Relaxed structures: Pb2SnTiO6

A uniaxial stress strained Pb2SnTiO6 along [100]. Positive strain is tensile. Indices refer to the conventional cell of the ordered crystal (P4mm). On the tetragonal axes of the simpler crystal in which Ti and Sn aren't told apart, [100] is of the type <110>. The atoms and the rest of the lattice relaxed, so that the only stress is the imposed one.

Pb2SnTiO6 (P4mm), -1% uniaxial strain along [100], relaxed in PBEsol (VASP):
{"group": "Pmm2", "cell": {"a": 5.562, "b": 5.628, "c": 4.195}, "sites": [["O", "1a", 0, 0, 0.9663], ["O", "1d", 0.5, 0.5, 0.9968], ["O", "4i", 0.2569, 0.2573, 0.506], ["Pb", "1b", 0, 0.5, 0.8837], ["Pb", "1c", 0.5, 0, 0.8842], ["Sn", "1a", 0, 0, 0.4478], ["Ti", "1d", 0.5, 0.5, 0.4169]]}

Pb2SnTiO6 (P4mm), -2% uniaxial strain along [100], relaxed in PBEsol (VASP):
{"group": "Pmm2", "cell": {"a": 5.506, "b": 5.631, "c": 4.227}, "sites": [["O", "1a", 0, 0, 0.9658], ["O", "1d", 0.5, 0.5, 0.9985], ["O", "4i", 0.2569, 0.2573, 0.5071], ["Pb", "1b", 0, 0.5, 0.8832], ["Pb", "1c", 0.5, 0, 0.8847], ["Sn", "1a", 0, 0, 0.4442], ["Ti", "1d", 0.5, 0.5, 0.4149]]}

Pb2SnTiO6 (P4mm), -3% uniaxial strain along [100], relaxed in PBEsol (VASP):
{"group": "Pmm2", "cell": {"a": 5.45, "b": 5.631, "c": 4.27}, "sites": [["O", "1a", 0, 0, 0.9659], ["O", "1d", 0.5, 0.5, 0.0011], ["O", "4i", 0.2565, 0.2577, 0.5089], ["Pb", "1b", 0, 0.5, 0.8813], ["Pb", "1c", 0.5, 0, 0.8828], ["Sn", "1a", 0, 0, 0.4399], ["Ti", "1d", 0.5, 0.5, 0.413]]}

Pb2SnTiO6 (P4mm), -3% uniaxial strain along [100], other dimensions held, relaxed in PBEsol (VASP):
{"group": "Pmm2", "cell": {"a": 5.45, "b": 5.619, "c": 4.174}, "sites": [["O", "1a", 0, 0, 0.9642], ["O", "1d", 0.5, 0.5, 0.9923], ["O", "4i", 0.2567, 0.2576, 0.5048], ["Pb", "1b", 0, 0.5, 0.8901], ["Pb", "1c", 0.5, 0, 0.8918], ["Sn", "1a", 0, 0, 0.4461], ["Ti", "1d", 0.5, 0.5, 0.416]]}
